Relaxed structures: BiVO4

In BiVO4, one Bi atom in 6 was replaced by Si or Cd. All runs used one cell of 36 atoms, in which the atoms and the lattice relaxed.

Si substituting for Bi in BiVO4 (I41/amd), 1 in 6, spin-polarized, relaxed in r2SCAN (VASP) (doubtful: the result may have an error that comes from the set-up or the analysis):
36
Lattice="0.0566 7.2357 -0.1045 7.4364 0.0566 0.307 3.3556 3.7782 -9.3986" pbc="T T T"
Si 3.35 10.562 -9.168
O 9.089 3.704 -8.612
O 6.377 3.797 -8.604
O 5.551 7.288 -8.49
O 8.21 7.392 -8.134
O 3.731 4.739 -8
Bi 3.41 7.001 -8.04
O 3.865 9.661 -7.819
V 7.693 3.762 -7.575
O 7.644 9.687 -6.575
O 7.628 5.127 -6.505
V 3.904 3.721 -6.392
Bi 7.307 7.37 -6.061
O 4.629 7.081 -5.832
O 9.416 7.307 -5.594
O 2.517 3.738 -5.382
O 5.231 3.735 -5.262
V 3.309 7.241 -4.787
Bi 7.399 3.808 -4.436
O 3.322 8.613 -3.775
O 7.415 6.193 -3.668
O 3.237 5.967 -3.629
O 7.286 1.563 -3.503
Bi 3.587 3.716 -3.207
O 1.297 3.846 -2.644
O 6.011 3.987 -2.574
V 7.099 7.463 -2.576
O 5.49 7.345 -2.121
Bi 3.346 7.3 -1.582
V 7.271 3.973 -1.406
O 0.632 7.322 -1.275
O 3.748 2.327 -1.078
O 3.661 4.992 -1.025
O 7.123 2.607 -0.444
O 7.175 5.254 -0.26
V 3.633 3.629 0.028

Si substituting for Bi in BiVO4 (I41/amd), 1 in 6, spin-polarized, relaxed in PBEsol (VASP) (doubtful: the result may have an error that comes from the set-up or the analysis):
36
Lattice="0.0472 7.2245 -0.1003 7.3824 0.0472 0.2936 3.3415 3.7633 -9.3486" pbc="T T T"
Si 3.315 10.549 -9.122
O 6.273 3.745 -8.568
O 8.993 3.677 -8.621
O 5.602 7.305 -8.344
O 8.255 7.37 -8.105
Bi 3.395 7.04 -7.971
O 3.685 4.725 -7.943
O 3.788 9.634 -7.739
V 7.607 3.73 -7.564
O 7.563 9.652 -6.552
O 7.543 5.099 -6.502
V 3.823 3.715 -6.346
Bi 7.234 7.342 -6.029
O 4.66 7.124 -5.76
O 9.392 7.254 -5.595
O 2.442 3.728 -5.339
O 5.14 3.731 -5.224
V 3.309 7.228 -4.746
Bi 7.368 3.796 -4.436
O 7.341 6.159 -3.723
O 3.248 8.588 -3.716
O 7.293 8.759 -3.665
O 3.233 5.943 -3.601
Bi 3.59 3.695 -3.165
O 1.283 3.848 -2.657
O 5.954 3.938 -2.557
V 7.052 7.434 -2.616
O 5.452 7.344 -2.155
Bi 3.294 7.278 -1.579
V 7.226 3.947 -1.404
O 0.631 7.311 -1.3
O 3.708 2.309 -1.049
O 3.651 4.971 -1.024
O 7.128 2.585 -0.435
O 7.142 5.235 -0.263
V 3.655 3.622 0.05
